Relaxed structures: Co7Ge2Si2

In Co7Ge2Si2, every Co atom was replaced by Ni, Ir or Pt. Each began in the structure of Co7Ge2Si2, and the atoms and the lattice relaxed within its symmetry.

Pt7Ge2Si2 (P3m1), held on the lattice of Co7Ge2Si2, relaxed in LDA:
{"group": "P3m1", "cell": {"a": 3.824, "c": 9.637}, "sites": [["Ge", "1a", 0, 0, 0.8173], ["Ge", "1c", "2/3", "1/3", 0.4992], ["Pt", "1a", 0, 0, 0.4977], ["Pt", "1b", "1/3", "2/3", 0.1192], ["Pt", "1b", "1/3", "2/3", 0.3713], ["Pt", "1b", "1/3", "2/3", 0.6267], ["Pt", "1b", "1/3", "2/3", 0.8825], ["Pt", "1c", "2/3", "1/3", 0.2484], ["Pt", "1c", "2/3", "1/3", 0.7468], ["Si", "1a", 0, 0, 0.1902], ["Si", "1c", "2/3", "1/3", 0.0007]]}
